Relaxed structures: In3Ga5P5As3

In In3Ga5P5As3, every P atom was replaced by N or Sb. Each began in the structure of In3Ga5P5As3, and the atoms and the lattice relaxed within its symmetry.

In3Ga5P5As3 (Pmm2), relaxed in PBEsol (VASP):
{"group": "Pmm2", "cell": {"a": 4.004, "b": 4.011, "c": 22.861}, "sites": [["As", "1b", 0, 0.5, 0.5514], ["As", "1c", 0.5, 0, 0.1803], ["As", "1c", 0.5, 0, 0.6945], ["Ga", "1a", 0, 0, 0.0042], ["Ga", "1a", 0, 0, 0.242], ["Ga", "1a", 0, 0, 0.4901], ["Ga", "1d", 0.5, 0.5, 0.1187], ["Ga", "1d", 0.5, 0.5, 0.8899], ["In", "1a", 0, 0, 0.7659], ["In", "1d", 0.5, 0.5, 0.366], ["In", "1d", 0.5, 0.5, 0.6233], ["P", "1b", 0, 0.5, 0.0614], ["P", "1b", 0, 0.5, 0.2987], ["P", "1b", 0, 0.5, 0.8332], ["P", "1c", 0.5, 0, 0.4333], ["P", "1c", 0.5, 0, 0.9471]]}

In3Ga5N5As3 (Pmm2), unstable to distortion according to a learned potential, relaxed in PBEsol (VASP):
{"group": "Pmm2", "cell": {"a": 3.556, "b": 3.636, "c": 20.506}, "sites": [["As", "1b", 0, 0.5, 0.5382], ["As", "1c", 0.5, 0, 0.1704], ["As", "1c", 0.5, 0, 0.7136], ["Ga", "1a", 0, 0, 0.0021], ["Ga", "1a", 0, 0, 0.2462], ["Ga", "1a", 0, 0, 0.4624], ["Ga", "1d", 0.5, 0.5, 0.0966], ["Ga", "1d", 0.5, 0.5, 0.9106], ["In", "1a", 0, 0, 0.8047], ["In", "1d", 0.5, 0.5, 0.3543], ["In", "1d", 0.5, 0.5, 0.6274], ["N", "1b", 0, 0.5, 0.0465], ["N", "1b", 0, 0.5, 0.2942], ["N", "1b", 0, 0.5, 0.8632], ["N", "1c", 0.5, 0, 0.4145], ["N", "1c", 0.5, 0, 0.955]]}

In3Ga5Sb5As3 (Pmm2), relaxed in r2SCAN (VASP):
{"group": "Pmm2", "cell": {"a": 4.324, "b": 4.335, "c": 24.554}, "sites": [["As", "1b", 0, 0.5, 0.3158], ["As", "1b", 0, 0.5, 0.8158], ["As", "1c", 0.5, 0, 0.4406], ["Ga", "1a", 0, 0, 0.4946], ["Ga", "1a", 0, 0, 0.7615], ["Ga", "1a", 0, 0, 0.9947], ["Ga", "1d", 0.5, 0.5, 0.1199], ["Ga", "1d", 0.5, 0.5, 0.8701], ["In", "1a", 0, 0, 0.2538], ["In", "1d", 0.5, 0.5, 0.3782], ["In", "1d", 0.5, 0.5, 0.6281], ["Sb", "1b", 0, 0.5, 0.0571], ["Sb", "1b", 0, 0.5, 0.5566], ["Sb", "1c", 0.5, 0, 0.1817], ["Sb", "1c", 0.5, 0, 0.6994], ["Sb", "1c", 0.5, 0, 0.9323]]}

In3Ga5Sb5As3 (Pmm2), relaxed in PBEsol (VASP):
{"group": "Pmm2", "cell": {"a": 4.311, "b": 4.325, "c": 24.433}, "sites": [["As", "1b", 0, 0.5, 0.3158], ["As", "1b", 0, 0.5, 0.8155], ["As", "1c", 0.5, 0, 0.4407], ["Ga", "1a", 0, 0, 0.4947], ["Ga", "1a", 0, 0, 0.7614], ["Ga", "1a", 0, 0, 0.9947], ["Ga", "1d", 0.5, 0.5, 0.12], ["Ga", "1d", 0.5, 0.5, 0.8698], ["In", "1a", 0, 0, 0.2539], ["In", "1d", 0.5, 0.5, 0.3783], ["In", "1d", 0.5, 0.5, 0.6281], ["Sb", "1b", 0, 0.5, 0.0571], ["Sb", "1b", 0, 0.5, 0.5566], ["Sb", "1c", 0.5, 0, 0.1818], ["Sb", "1c", 0.5, 0, 0.6992], ["Sb", "1c", 0.5, 0, 0.9321]]}
